Relaxed structures: SnSiO4

In SnSiO4, a fraction x of the Si atoms was replaced by Ge. Every composition used one cell of 18 atoms with 3 of these sites, and the atoms and the lattice relaxed.

SnSiO4 (P2), relaxed in PBE:
{"group": "P2", "cell": {"a": 5.922, "b": 5.252, "c": 9.055, "beta": 91.57}, "sites": [["O", "2e", 0.0072, 0.6123, 0.72], ["O", "2e", 0.1213, 0.0572, 0.1822], ["O", "2e", 0.2338, 0.1791, 0.5428], ["O", "2e", 0.296, 0.6332, 0.0615], ["O", "2e", 0.3917, 0.2693, 0.8703], ["O", "2e", 0.4253, 0.7562, 0.3302], ["Si", "1c", 0.5, 0.4519, 0], ["Si", "2e", 0.2084, 0.7648, 0.2132], ["Sn", "1d", 0.5, 0.9725, 0.5], ["Sn", "2e", 0.1231, 0.2657, 0.7391]]}

Sn3Si2GeO12 (P2), relaxed in r2SCAN:
{"group": "P2", "cell": {"a": 5.815, "b": 5.232, "c": 8.382, "beta": 97.4}, "sites": [["Ge", "1c", 0.5, 0.4252, 0], ["O", "2e", 0.0194, 0.6193, 0.2935], ["O", "2e", 0.1174, 0.0533, 0.1688], ["O", "2e", 0.2135, 0.2012, 0.501], ["O", "2e", 0.2654, 0.6169, 0.0409], ["O", "2e", 0.3855, 0.2472, 0.8324], ["O", "2e", 0.4593, 0.7706, 0.3203], ["Si", "2e", 0.2129, 0.7639, 0.2023], ["Sn", "1d", 0.5, 0.0032, 0.5], ["Sn", "2e", 0.0724, 0.2634, 0.707]]}

Sn3SiGe2O12 (P2), relaxed in PBE:
{"group": "P2", "cell": {"a": 6.019, "b": 5.283, "c": 9.146, "beta": 90.88}, "sites": [["Ge", "2e", 0.1992, 0.7679, 0.2106], ["O", "2e", 0.0368, 0.6195, 0.7152], ["O", "2e", 0.1127, 0.0834, 0.1769], ["O", "2e", 0.2379, 0.1702, 0.5448], ["O", "2e", 0.2873, 0.6238, 0.0472], ["O", "2e", 0.4088, 0.2646, 0.8663], ["O", "2e", 0.4305, 0.7461, 0.3319], ["Si", "1c", 0.5, 0.4448, 0], ["Sn", "1d", 0.5, 0.9649, 0.5], ["Sn", "2e", 0.1407, 0.2697, 0.7407]]}

SnGeO4 (P2), relaxed in PBE:
{"group": "P2", "cell": {"a": 6.087, "b": 5.291, "c": 9.056, "beta": 91.41}, "sites": [["Ge", "1c", 0.5, 0.4402, 0], ["Ge", "2e", 0.1962, 0.7706, 0.2128], ["O", "2e", 0.0341, 0.6235, 0.7075], ["O", "2e", 0.1139, 0.0877, 0.1817], ["O", "2e", 0.2347, 0.1699, 0.5348], ["O", "2e", 0.2679, 0.6308, 0.0428], ["O", "2e", 0.4062, 0.2461, 0.853], ["O", "2e", 0.4318, 0.7453, 0.331], ["Sn", "1d", 0.5, 0.9681, 0.5], ["Sn", "2e", 0.1332, 0.272, 0.731]]}

SnGeO4 (P2), relaxed in r2SCAN:
{"group": "P2", "cell": {"a": 5.838, "b": 5.3, "c": 8.564, "beta": 98.58}, "sites": [["Ge", "1c", 0.5, 0.4241, 0], ["Ge", "2e", 0.2065, 0.7619, 0.199], ["O", "2e", 0.0094, 0.6152, 0.304], ["O", "2e", 0.1034, 0.0695, 0.1681], ["O", "2e", 0.2144, 0.1952, 0.5002], ["O", "2e", 0.2582, 0.6127, 0.0267], ["O", "2e", 0.3965, 0.2507, 0.831], ["O", "2e", 0.4762, 0.7713, 0.3216], ["Sn", "1d", 0.5, 0.9982, 0.5], ["Sn", "2e", 0.0832, 0.2623, 0.7026]]}
